IrSb2 (Fm-3m)

This crystal was derived from IrSn2 (Fm-3m) by replacing Sn by Sb.

Our DFT code relaxed the cell in r2SCAN, with our DFT code's soft PAW datasets, plane waves to 500 eV, Gaussian smearing of 0.1 eV. A copy was also relaxed with PBEsol (our DFT code).

Computing times, on virtual CPUs of a shared AMD EPYC server
Method | k-points | One run
r2SCAN (our DFT code) | 10×10×10 | 22 s on 1 CPU
PBEsol (our DFT code) | 10×10×10 | 11 s on 1 CPU
MS0 (VASP) | 10×10×10 | not given
r2SCAN+rVV10 (our DFT code) | 10×10×10 | 11 s on 1 CPU
HSE06 (our DFT code) | 8×8×8 | 20 s on 4 CPUs
HISS+SOC (our DFT code) | 8×8×8 | 72 s on 8 CPUs
RPA@r2SCAN (VASP) | n/a | not given
One run is the wall time to compute the 3-atom cell from scratch, at fixed geometry with those k-points, plus any analysis of its bands, orbitals and charges, which differs between methods. The RPA's time for a cell covers about twenty starts of its program, on the primitive cell and several k-meshes, which count as one run.

The plasma energy is the unscreened one, from the bands' slopes on the Fermi surface, which was sampled on a fine grid of its own, and not on the k-mesh. It is not the plasmon's energy, which is shifted by transitions between bands. Among metals that have been measured, Drude fits to optical data mostly come within 10% of such values for simple and noble metals. They are up to about 40% lower for transition metals and their compounds, and lower still for strongly correlated ones. Spin-orbit coupling can matter with Ir: in tests on metals with 5d elements, it lowered the plasma energy by 5% typically and 17% at most. The resistivity is only the part that phonons cause in a perfect, ordered crystal, by the Boltzmann equation with harmonic phonons and no thermal expansion. In tests, half of 74 compounds measured 1.1 to 2 times r2SCAN's value, or 1.2 to 2.1 times PBEsol's, in part from their defects. A quarter measured more, carbides often several times as much, and a few about a third less than was computed. Spin-orbit coupling is left out, and can matter with Ir: in tests with Ta, W, Re, Ir and Pt, leaving it out put the resistivity 4 to 36% low.

Method | Formation energy (eV/atom) | Volume per atom (Å³) | Resistivity from phonons at 300 K (mean over directions), in μΩ cm | Drude plasma energy (mean over directions), in eV
r2SCAN | −0.153 | 22.42 | 18.2 | 5.64
PBEsol | −0.170 | 22.05 | 15.6 | 5.67

It has no band gap in r2SCAN, and the states at the Fermi level are mainly Sb p and Ir d. It has none in HSE06 or HISS+SOC either.

A sample of this composition has been made, with a cell that fits P21/c (quoted by Liu et al., 2020).

At 0 K, r2SCAN finds no imaginary vibration in a supercell of 192 atoms. The RPA's numerical error is about 5 meV per atom in a crystal with a clear gap and 15 in one without, or at times three times that, so it doesn't resolve smaller differences. In RPA@r2SCAN (VASP), at the r2SCAN geometry, this crystal's formation energy from the elements is −0.179 eV/atom.

The crystal is cubic, Fm-3m (No. 225), with a = 6.456 Å. Its sites are Sb 8c (1/4, 1/4, 1/4); Ir 4a (0, 0, 0).